Relaxed structures: YNiP2

In YNiP2, one P atom in 18 was replaced by As, Se or Te. All runs used one cell of 36 atoms, in which the atoms and the lattice relaxed.

YNiP2 (I-4m2), relaxed in GAM (VASP):
{"group": "I-4m2", "cell": {"a": 3.763, "c": 9.215}, "sites": [["Ni", "2c", 0, 0.5, 0.25], ["P", "4e", 0, 0, 0.3811], ["Y", "2a", 0, 0, 0]]}

YNiP2 (I-4m2), relaxed in HSE06 (our DFT code):
{"group": "I-4m2", "cell": {"a": 3.796, "c": 9.113}, "sites": [["Ni", "2c", 0, 0.5, 0.25], ["P", "4e", 0, 0, 0.3757], ["Y", "2a", 0, 0, 0]]}

As substituting for P in YNiP2 (I-4m2), 1 in 18, relaxed in r2SCAN (our DFT code):
{"group": "Imm2", "cell": {"a": 11.43, "b": 11.477, "c": 9.157}, "sites": [["As", "2b", 0, 0.5, 0.0357], ["Ni", "2a", 0, 0, 0.9168], ["Ni", "4c", 0.1678, 0.5, 0.4182], ["Ni", "4d", 0, 0.3255, 0.9123], ["Ni", "8e", 0.1673, 0.1664, 0.4169], ["P", "2b", 0, 0.5, 0.2997], ["P", "4c", 0.1664, 0, 0.7916], ["P", "4c", 0.168, 0, 0.5409], ["P", "4d", 0, 0.165, 0.0425], ["P", "4d", 0, 0.1667, 0.2929], ["P", "8e", 0.1666, 0.3325, 0.7909], ["P", "8e", 0.1676, 0.333, 0.5411], ["Y", "2b", 0, 0.5, 0.6652], ["Y", "4c", 0.167, 0, 0.1682], ["Y", "4d", 0, 0.1658, 0.6642], ["Y", "8e", 0.1669, 0.3325, 0.1688]]}

As substituting for P in YNiP2 (I-4m2), 1 in 18, relaxed in PBEsol (our DFT code):
{"group": "Imm2", "cell": {"a": 11.315, "b": 11.367, "c": 9.102}, "sites": [["As", "2b", 0, 0.5, 0.7011], ["Ni", "2a", 0, 0, 0.5834], ["Ni", "4c", 0.1679, 0.5, 0.0848], ["Ni", "4d", 0, 0.3253, 0.5791], ["Ni", "8e", 0.1674, 0.1664, 0.0837], ["P", "2b", 0, 0.5, 0.9667], ["P", "4c", 0.1664, 0, 0.4589], ["P", "4c", 0.1683, 0, 0.2069], ["P", "4d", 0, 0.1648, 0.7089], ["P", "4d", 0, 0.1666, 0.9606], ["P", "8e", 0.1666, 0.3326, 0.4582], ["P", "8e", 0.1675, 0.333, 0.2069], ["Y", "2b", 0, 0.5, 0.3321], ["Y", "4c", 0.167, 0, 0.835], ["Y", "4d", 0, 0.1658, 0.3309], ["Y", "8e", 0.1669, 0.3324, 0.8354]]}

As substituting for P in YNiP2 (I-4m2), 1 in 18, relaxed in GAM (VASP):
{"group": "Imm2", "cell": {"a": 11.275, "b": 11.359, "c": 9.254}, "sites": [["As", "2b", 0, 0.5, 0.705], ["Ni", "2a", 0, 0, 0.5836], ["Ni", "4c", 0.1684, 0.5, 0.0851], ["Ni", "4d", 0, 0.3221, 0.5781], ["Ni", "8e", 0.1681, 0.1664, 0.0838], ["P", "2b", 0, 0.5, 0.9602], ["P", "4c", 0.1663, 0, 0.4511], ["P", "4c", 0.1695, 0, 0.214], ["P", "4d", 0, 0.1643, 0.7172], ["P", "4d", 0, 0.1659, 0.9543], ["P", "8e", 0.1662, 0.3322, 0.4505], ["P", "8e", 0.1678, 0.333, 0.2138], ["Y", "2b", 0, 0.5, 0.3315], ["Y", "4c", 0.1673, 0, 0.8361], ["Y", "4d", 0, 0.1655, 0.3289], ["Y", "8e", 0.167, 0.3319, 0.8369]]}

As substituting for P in YNiP2 (I-4m2), 1 in 18, relaxed in HSE06 (our DFT code):
{"group": "Imm2", "cell": {"a": 11.385, "b": 11.435, "c": 9.142}, "sites": [["As", "2b", 0, 0.5, 0.0363], ["Ni", "2a", 0, 0, 0.9168], ["Ni", "4c", 0.1678, 0.5, 0.4181], ["Ni", "4d", 0, 0.3254, 0.9125], ["Ni", "8e", 0.1673, 0.1664, 0.417], ["P", "2b", 0, 0.5, 0.2977], ["P", "4c", 0.1664, 0, 0.7904], ["P", "4c", 0.1682, 0, 0.5422], ["P", "4d", 0, 0.1649, 0.0438], ["P", "4d", 0, 0.1664, 0.2917], ["P", "8e", 0.1666, 0.3325, 0.7897], ["P", "8e", 0.1675, 0.333, 0.5422], ["Y", "2b", 0, 0.5, 0.6653], ["Y", "4c", 0.1671, 0, 0.1682], ["Y", "4d", 0, 0.1658, 0.6643], ["Y", "8e", 0.167, 0.3324, 0.1689]]}

Se substituting for P in YNiP2 (I-4m2), 1 in 18, relaxed in r2SCAN (our DFT code):
{"group": "Imm2", "cell": {"a": 11.437, "b": 11.479, "c": 9.163}, "sites": [["Ni", "2a", 0, 0, 0.9168], ["Ni", "4c", 0.1688, 0.5, 0.4182], ["Ni", "4d", 0, 0.3237, 0.9101], ["Ni", "8e", 0.1676, 0.1663, 0.4169], ["P", "2b", 0, 0.5, 0.3131], ["P", "4c", 0.1655, 0, 0.7912], ["P", "4c", 0.1665, 0, 0.541], ["P", "4d", 0, 0.1648, 0.0426], ["P", "4d", 0, 0.167, 0.293], ["P", "8e", 0.1673, 0.3315, 0.7896], ["P", "8e", 0.1688, 0.3325, 0.5412], ["Se", "2b", 0, 0.5, 0.0323], ["Y", "2b", 0, 0.5, 0.6649], ["Y", "4c", 0.1668, 0, 0.1683], ["Y", "4d", 0, 0.166, 0.664], ["Y", "8e", 0.1662, 0.3328, 0.1689]]}

Se substituting for P in YNiP2 (I-4m2), 1 in 18, relaxed in PBEsol (our DFT code):
{"group": "Imm2", "cell": {"a": 11.323, "b": 11.36, "c": 9.108}, "sites": [["Ni", "2a", 0, 0, 0.9168], ["Ni", "4c", 0.1693, 0.5, 0.4179], ["Ni", "4d", 0, 0.3244, 0.9108], ["Ni", "8e", 0.1676, 0.1663, 0.4169], ["P", "2b", 0, 0.5, 0.3118], ["P", "4c", 0.1654, 0, 0.7918], ["P", "4c", 0.1662, 0, 0.5401], ["P", "4d", 0, 0.1648, 0.0423], ["P", "4d", 0, 0.1669, 0.2941], ["P", "8e", 0.1672, 0.3317, 0.7904], ["P", "8e", 0.1686, 0.3327, 0.5402], ["Se", "2b", 0, 0.5, 0.0331], ["Y", "2b", 0, 0.5, 0.6648], ["Y", "4c", 0.1668, 0, 0.1684], ["Y", "4d", 0, 0.1662, 0.6641], ["Y", "8e", 0.1664, 0.3328, 0.1687]]}

Se substituting for P in YNiP2 (I-4m2), 1 in 18, relaxed in GAM (VASP):
{"group": "Imm2", "cell": {"a": 11.293, "b": 11.365, "c": 9.253}, "sites": [["Ni", "2a", 0, 0, 0.5837], ["Ni", "4c", 0.1697, 0.5, 0.0846], ["Ni", "4d", 0, 0.3208, 0.5761], ["Ni", "8e", 0.1686, 0.1661, 0.0838], ["P", "2b", 0, 0.5, 0.9712], ["P", "4c", 0.165, 0, 0.4509], ["P", "4c", 0.1677, 0, 0.2141], ["P", "4d", 0, 0.1641, 0.7172], ["P", "4d", 0, 0.1658, 0.9546], ["P", "8e", 0.1665, 0.3321, 0.4495], ["P", "8e", 0.1688, 0.3327, 0.2132], ["Se", "2b", 0, 0.5, 0.7057], ["Y", "2b", 0, 0.5, 0.3292], ["Y", "4c", 0.1672, 0, 0.8362], ["Y", "4d", 0, 0.166, 0.3283], ["Y", "8e", 0.1675, 0.3313, 0.8375]]}

Se substituting for P in YNiP2 (I-4m2), 1 in 18, relaxed in HSE06 (our DFT code):
{"group": "Imm2", "cell": {"a": 11.399, "b": 11.442, "c": 9.134}, "sites": [["Ni", "2a", 0, 0, 0.9168], ["Ni", "4c", 0.1686, 0.5, 0.4173], ["Ni", "4d", 0, 0.3244, 0.9111], ["Ni", "8e", 0.1675, 0.1662, 0.4169], ["P", "2b", 0, 0.5, 0.3091], ["P", "4c", 0.1654, 0, 0.7902], ["P", "4c", 0.1661, 0, 0.5424], ["P", "4d", 0, 0.1648, 0.0439], ["P", "4d", 0, 0.1665, 0.2917], ["P", "8e", 0.1672, 0.3318, 0.7886], ["P", "8e", 0.1684, 0.3328, 0.5419], ["Se", "2b", 0, 0.5, 0.0357], ["Y", "2b", 0, 0.5, 0.665], ["Y", "4c", 0.167, 0, 0.168], ["Y", "4d", 0, 0.1662, 0.6644], ["Y", "8e", 0.1666, 0.3324, 0.1689]]}

Te substituting for P in YNiP2 (I-4m2), 1 in 18, relaxed in r2SCAN (our DFT code):
{"group": "Imm2", "cell": {"a": 11.435, "b": 11.565, "c": 9.21}, "sites": [["Ni", "2a", 0, 0, 0.9169], ["Ni", "4c", 0.1696, 0.5, 0.4195], ["Ni", "4d", 0, 0.315, 0.9066], ["Ni", "8e", 0.1686, 0.1657, 0.4174], ["P", "2b", 0, 0.5, 0.3145], ["P", "4c", 0.1655, 0, 0.7906], ["P", "4c", 0.1684, 0, 0.5408], ["P", "4d", 0, 0.1623, 0.0449], ["P", "4d", 0, 0.1659, 0.2942], ["P", "8e", 0.1668, 0.3309, 0.7877], ["P", "8e", 0.1691, 0.3322, 0.5402], ["Te", "2b", 0, 0.5, 0.026], ["Y", "2b", 0, 0.5, 0.6618], ["Y", "4c", 0.1676, 0, 0.1701], ["Y", "4d", 0, 0.1648, 0.6609], ["Y", "8e", 0.1682, 0.3302, 0.1737]]}

Te substituting for P in YNiP2 (I-4m2), 1 in 18, relaxed in PBEsol (our DFT code):
{"group": "Imm2", "cell": {"a": 11.321, "b": 11.445, "c": 9.153}, "sites": [["Ni", "2a", 0, 0, 0.9169], ["Ni", "4c", 0.1702, 0.5, 0.4194], ["Ni", "4d", 0, 0.3145, 0.9069], ["Ni", "8e", 0.1687, 0.1657, 0.4174], ["P", "2b", 0, 0.5, 0.3142], ["P", "4c", 0.1654, 0, 0.7912], ["P", "4c", 0.1687, 0, 0.54], ["P", "4d", 0, 0.1619, 0.0453], ["P", "4d", 0, 0.1657, 0.2958], ["P", "8e", 0.1668, 0.331, 0.7884], ["P", "8e", 0.169, 0.3324, 0.5392], ["Te", "2b", 0, 0.5, 0.0252], ["Y", "2b", 0, 0.5, 0.6622], ["Y", "4c", 0.1678, 0, 0.1703], ["Y", "4d", 0, 0.1649, 0.6607], ["Y", "8e", 0.168, 0.3302, 0.173]]}

Te substituting for P in YNiP2 (I-4m2), 1 in 18, relaxed in GAM (VASP):
{"group": "Imm2", "cell": {"a": 11.282, "b": 11.457, "c": 9.289}, "sites": [["Ni", "2a", 0, 0, 0.5841], ["Ni", "4c", 0.171, 0.5, 0.0864], ["Ni", "4d", 0, 0.3105, 0.5732], ["Ni", "8e", 0.17, 0.1657, 0.0845], ["P", "2b", 0, 0.5, 0.9741], ["P", "4c", 0.165, 0, 0.45], ["P", "4c", 0.1703, 0, 0.2138], ["P", "4d", 0, 0.1612, 0.7203], ["P", "4d", 0, 0.1646, 0.9566], ["P", "8e", 0.166, 0.3311, 0.4476], ["P", "8e", 0.1695, 0.3324, 0.2123], ["Te", "2b", 0, 0.5, 0.6914], ["Y", "2b", 0, 0.5, 0.3279], ["Y", "4c", 0.1682, 0, 0.8391], ["Y", "4d", 0, 0.1647, 0.3244], ["Y", "8e", 0.1678, 0.3296, 0.842]]}

Te substituting for P in YNiP2 (I-4m2), 1 in 18, relaxed in HSE06 (our DFT code):
{"group": "Imm2", "cell": {"a": 11.395, "b": 11.528, "c": 9.182}, "sites": [["Ni", "2a", 0, 0, 0.9169], ["Ni", "4c", 0.1696, 0.5, 0.419], ["Ni", "4d", 0, 0.3153, 0.9073], ["Ni", "8e", 0.1686, 0.1656, 0.4174], ["P", "2b", 0, 0.5, 0.3115], ["P", "4c", 0.1654, 0, 0.7895], ["P", "4c", 0.1685, 0, 0.5424], ["P", "4d", 0, 0.1622, 0.0465], ["P", "4d", 0, 0.1653, 0.2931], ["P", "8e", 0.1667, 0.3311, 0.7867], ["P", "8e", 0.1689, 0.3324, 0.5409], ["Te", "2b", 0, 0.5, 0.0269], ["Y", "2b", 0, 0.5, 0.6617], ["Y", "4c", 0.1679, 0, 0.17], ["Y", "4d", 0, 0.1649, 0.661], ["Y", "8e", 0.1683, 0.33, 0.1738]]}
